Relaxed structures: Ca2PtGe3

In Ca2PtGe3, one Ge atom in 12 was replaced by Al, Si or Ga. All runs used one cell of 24 atoms, in which the atoms and the lattice relaxed.

Al substituting for Ge in Ca2PtGe3 (P6/mmm), 1 in 12, relaxed in r2SCAN:
24
Lattice="0 0 8.4774 8.4804 0 0 4.2402 7.3306 0" pbc="T T T"
Ca 4.24 0.023 0.032
Ca 2.144 3.675 0.01
Ca 6.336 3.675 0.01
Ca 4.24 7.296 0.003
Ge 2.096 1.236 2.119
Ge 6.384 1.236 2.119
Pt 4.24 2.423 2.119
Al 8.48 2.49 2.119
Ge 4.24 4.868 2.119
Pt 8.48 4.881 2.119
Ge 6.373 6.102 2.119
Ge 10.588 6.102 2.119
Ca 4.24 0.023 4.207
Ca 2.144 3.675 4.229
Ca 6.336 3.675 4.229
Ca 4.24 7.296 4.236
Ge 2.131 1.22 6.358
Ge 6.35 1.22 6.358
Pt 4.24 2.437 6.358
Ge 8.48 2.447 6.358
Ge 4.24 4.876 6.358
Pt 8.48 4.878 6.358
Ge 6.378 6.105 6.358
Ge 10.582 6.105 6.358

Al substituting for Ge in Ca2PtGe3 (P6/mmm), 1 in 12, relaxed in PBEsol:
24
Lattice="0 0 8.3309 8.4586 0 0 4.2293 7.3127 0" pbc="T T T"
Ca 4.229 0.02 0.029
Ca 2.138 3.666 0.01
Ca 6.32 3.666 0.01
Ca 4.229 7.28 0.004
Ge 2.096 1.232 2.083
Ge 6.363 1.232 2.083
Pt 4.229 2.417 2.083
Al 8.459 2.483 2.083
Ge 4.229 4.855 2.083
Pt 8.459 4.874 2.083
Ge 6.357 6.088 2.083
Ge 10.561 6.088 2.083
Ca 4.229 0.02 4.136
Ca 2.138 3.666 4.155
Ca 6.32 3.666 4.155
Ca 4.229 7.28 4.162
Ge 2.125 1.219 6.248
Ge 6.333 1.219 6.248
Pt 4.229 2.432 6.248
Ge 8.459 2.443 6.248
Ge 4.229 4.863 6.248
Pt 8.459 4.868 6.248
Ge 6.362 6.089 6.248
Ge 10.555 6.089 6.248

Si substituting for Ge in Ca2PtGe3 (P6/mmm), 1 in 12, relaxed in r2SCAN:
24
Lattice="0 0 8.4551 8.4306 0 0 4.2153 7.3074 0" pbc="T T T"
Ca 4.215 0.013 0.013
Ca 8.431 0.003 0.008
Ca 2.108 3.654 0.004
Ca 6.323 3.654 0.004
Ge 2.072 1.243 2.114
Ge 6.359 1.243 2.114
Pt 4.215 2.417 2.114
Si 8.431 2.455 2.114
Pt 8.431 4.787 2.114
Ge 4.215 4.856 2.114
Ge 6.336 6.083 2.114
Ge 10.526 6.083 2.114
Ca 4.215 0.013 4.214
Ca 8.431 0.003 4.219
Ca 2.108 3.654 4.223
Ca 6.323 3.654 4.223
Ge 2.114 1.223 6.341
Ge 6.317 1.223 6.341
Pt 4.215 2.438 6.341
Ge 8.431 2.447 6.341
Ge 4.215 4.867 6.341
Pt 8.431 4.875 6.341
Ge 6.33 6.091 6.341
Ge 10.531 6.091 6.341

Si substituting for Ge in Ca2PtGe3 (P6/mmm), 1 in 12, relaxed in PBEsol:
24
Lattice="0 0 8.307 8.4109 0 0 4.2054 7.287 0" pbc="T T T"
Ca 4.205 0.011 0.012
Ca 8.411 0.006 0.009
Ca 2.102 3.642 0.004
Ca 6.309 3.642 0.004
Ge 2.068 1.24 2.077
Ge 6.343 1.24 2.077
Pt 4.205 2.409 2.077
Si 8.411 2.452 2.077
Ge 4.205 4.84 2.077
Pt 8.411 4.782 2.077
Ge 6.321 6.067 2.077
Ge 10.501 6.067 2.077
Ca 4.205 0.011 4.142
Ca 8.411 0.006 4.145
Ca 2.102 3.642 4.149
Ca 6.309 3.642 4.149
Ge 2.109 1.22 6.23
Ge 6.302 1.22 6.23
Pt 4.205 2.43 6.23
Ge 8.411 2.442 6.23
Ge 4.205 4.852 6.23
Pt 8.411 4.863 6.23
Ge 6.315 6.073 6.23
Ge 10.507 6.073 6.23

Ga substituting for Ge in Ca2PtGe3 (P6/mmm), 1 in 12, relaxed in r2SCAN:
24
Lattice="0 0 8.465 8.4677 0 0 4.2339 7.3305 0" pbc="T T T"
Ca 4.234 0.018 0.03
Ca 2.12 3.669 0.023
Ca 6.348 3.669 0.023
Ca 4.234 7.307 0.005
Ge 2.098 1.238 2.116
Ge 6.37 1.238 2.116
Pt 4.234 2.434 2.116
Ga 8.468 2.464 2.116
Ge 4.234 4.875 2.116
Pt 8.468 4.905 2.116
Ge 6.363 6.112 2.116
Ge 10.573 6.112 2.116
Ca 4.234 0.018 4.203
Ca 2.12 3.669 4.21
Ca 6.348 3.669 4.21
Ca 4.234 7.307 4.227
Ge 2.128 1.218 6.349
Ge 6.34 1.218 6.349
Pt 4.234 2.436 6.349
Ge 8.468 2.444 6.349
Ge 4.234 4.869 6.349
Pt 8.468 4.876 6.349
Ge 6.365 6.101 6.349
Ge 10.57 6.101 6.349

Ga substituting for Ge in Ca2PtGe3 (P6/mmm), 1 in 12, relaxed in PBEsol:
24
Lattice="0 0 8.325 8.4454 0 0 4.2227 7.3114 0" pbc="T T T"
Ca 4.223 0.016 0.027
Ca 2.114 3.659 0.022
Ca 6.332 3.659 0.022
Ca 4.223 7.288 0.005
Ge 2.095 1.236 2.081
Ge 6.35 1.236 2.081
Pt 4.223 2.427 2.081
Ga 8.445 2.458 2.081
Ge 4.223 4.861 2.081
Pt 8.445 4.892 2.081
Ge 6.347 6.096 2.081
Ge 10.544 6.096 2.081
Ca 4.223 0.016 4.135
Ca 2.114 3.659 4.14
Ca 6.332 3.659 4.14
Ca 4.223 7.288 4.157
Ge 2.123 1.217 6.244
Ge 6.323 1.217 6.244
Pt 4.223 2.431 6.244
Ge 8.445 2.439 6.244
Ge 4.223 4.856 6.244
Pt 8.445 4.863 6.244
Ge 6.349 6.084 6.244
Ge 10.542 6.084 6.244
